Relaxed structures: CdB2ZrO6

In CdB2ZrO6, one B atom in 8 was replaced by Si, Zn or Ge. All runs used one cell of 40 atoms, in which the atoms and the lattice relaxed.

CdB2ZrO6 (R-3), relaxed in PBE (VASP):
{"group": "R-3", "cell": {"a": 4.96, "c": 15.98}, "sites": [["B", "6c", 0, 0, 0.2454], ["Cd", "3a", 0, 0, 0], ["O", "18f", 0.03, 0.7366, 0.2449], ["Zr", "3b", 0, 0, 0.5]]}

Si substituting for B in CdB2ZrO6 (R-3), 1 in 8, spin-polarized, relaxed in PBE (VASP):
{"group": "R3", "cell": {"a": 10.034, "c": 15.895}, "sites": [["B", "3a", 0, 0, 0.2504], ["B", "9b", 0.0009, 0.4966, 0.7537], ["B", "9b", 0.0029, 0.4995, 0.2431], ["Cd", "3a", 0, 0, 0.9891], ["Cd", "9b", 0.1675, 0.8296, 0.3328], ["O", "9b", 0.0153, 0.366, 0.7546], ["O", "9b", 0.0208, 0.8553, 0.7542], ["O", "9b", 0.0261, 0.8271, 0.0888], ["O", "9b", 0.0362, 0.1835, 0.5763], ["O", "9b", 0.0403, 0.6884, 0.5769], ["O", "9b", 0.1397, 0.4557, 0.576], ["O", "9b", 0.1425, 0.0098, 0.2488], ["O", "9b", 0.1833, 0.7066, 0.0867], ["Si", "3a", 0, 0, 0.7864], ["Zr", "3a", 0, 0, 0.4969], ["Zr", "9b", 0.1722, 0.8237, 0.8337]]}

Zn substituting for B in CdB2ZrO6 (R-3), 1 in 8, spin-polarized, relaxed in PBE (VASP):
{"group": "R3", "cell": {"a": 10.005, "c": 15.955}, "sites": [["B", "3a", 0, 0, 0.2431], ["B", "9b", 0.002, 0.5018, 0.2492], ["B", "9b", 0.0037, 0.4949, 0.7578], ["Cd", "3a", 0, 0, 0.0016], ["Cd", "9b", 0.0234, 0.5133, 0.998], ["O", "9b", 0.0007, 0.8247, 0.7505], ["O", "9b", 0.0131, 0.3151, 0.0888], ["O", "9b", 0.0269, 0.8268, 0.0921], ["O", "9b", 0.0359, 0.1832, 0.5852], ["O", "9b", 0.0362, 0.6874, 0.5817], ["O", "9b", 0.1484, 0.0225, 0.2447], ["O", "9b", 0.1506, 0.4614, 0.5788], ["O", "9b", 0.1888, 0.1417, 0.4261], ["Zn", "3a", 0, 0, 0.7024], ["Zr", "3a", 0, 0, 0.5005], ["Zr", "9b", 0.0111, 0.5107, 0.4979]]}

Ge substituting for B in CdB2ZrO6 (R-3), 1 in 8, spin-polarized, relaxed in PBE (VASP):
{"group": "R3", "cell": {"a": 10.05, "c": 15.946}, "sites": [["B", "3a", 0, 0, 0.2516], ["B", "9b", 0.0006, 0.4997, 0.2423], ["B", "9b", 0.161, 0.3334, 0.0874], ["Cd", "3a", 0, 0, 0.9946], ["Cd", "9b", 0.1674, 0.8298, 0.3325], ["Ge", "3a", 0, 0, 0.7943], ["O", "9b", 0.0148, 0.3645, 0.7541], ["O", "9b", 0.0232, 0.846, 0.7516], ["O", "9b", 0.0292, 0.8307, 0.0896], ["O", "9b", 0.038, 0.1866, 0.5754], ["O", "9b", 0.0398, 0.6867, 0.577], ["O", "9b", 0.1422, 0.0094, 0.2495], ["O", "9b", 0.145, 0.4603, 0.5742], ["O", "9b", 0.1848, 0.7081, 0.0877], ["Zr", "3a", 0, 0, 0.4977], ["Zr", "9b", 0.1724, 0.8217, 0.8327]]}
